WRh (P4/nmm)

WRh was built from WAg (P4/nmm; itself made from W by substitution) by replacing Ag by Rh.

Structure relaxed by PBEsol in our DFT code. Relaxed separately: the hybrid HSE06 (our DFT code) and the machine-learned potential PET-OMAD-S.

Computing times, on virtual CPUs of a shared AMD EPYC server
Method | k-points | One run
PBEsol (our DFT code) | 8×8×5 | 34 s on 1 CPU
r2SCAN (our DFT code) | 8×8×5 | 39 s on 1 CPU
MS1 (VASP) | 8×8×5 | not given
HSE06 (our DFT code) | 7×7×4 | 39 s on 4 CPUs
PET-OMAD-S | n/a | under 1 s on 1 CPU
PBEsol+DMFT (w2dynamics) | 10×10×6 | not given
One run is the wall time to compute the 8-atom cell from scratch, at fixed geometry with those k-points, plus any analysis of its bands, orbitals and charges, which differs between methods. DMFT's k-points and times are for primitive cells, which can have fewer atoms, and one run covers its bands and all the iterations of its loop.

HSE06 tends to make a metal's bands too wide and its moments too large, so a GGA is often nearer to measurement. The density of states is a broadened average over interpolated bands, and can be 20% or more from the value at the Fermi level itself.

{"space_group": "P4/nmm (No. 129, origin choice 1)", "abc_angstrom": [3.831, 3.831, 7.96], "angles": [90, 90, 90], "sites": [["Rh", "2c", 0.5, 0, 0.249], ["Rh", "2b", 0, 0, 0.5], ["W", "2a", 0, 0, 0], ["W", "2c", 0, 0.5, 0.2727]]}

At 0 K, PBEsol finds an imaginary vibration in a supercell of 144 atoms, which may only come from too few k-points, though PBEsol in the program VASP finds no imaginary vibration at the zone centre.

Property | PBEsol | HSE06 | PET-OMAD-S
Formation energy (eV/atom) | −0.058 | −0.066 | −0.046
Volume per atom (Å³) | 14.60 | 14.69 | 14.62
Bulk modulus (GPa) | 308 | 307 | 289
Density of states at E_F (states/eV per atom) | 0.86 | 0.62 | n/a
Shear modulus (GPa) | 114 | 99 | 86
Debye temperature from elasticity (K) | 361 | 337 | 314
Highest phonon at Γ (cm⁻¹) | 236 | 252 | 238

It has no band gap in PBEsol, and the states at the Fermi level are mainly W d and Rh d. It has none in HSE06 either. Dynamical mean-field theory (PBEsol+DMFT in w2dynamics; U = 4.5 eV and J = 0.67 eV on Rh d) describes the paramagnet at 600 K. Such results depend on U and J. The paramagnet is a Fermi liquid. It has a mass enhancement of 1.1 and no large unscreened d moment.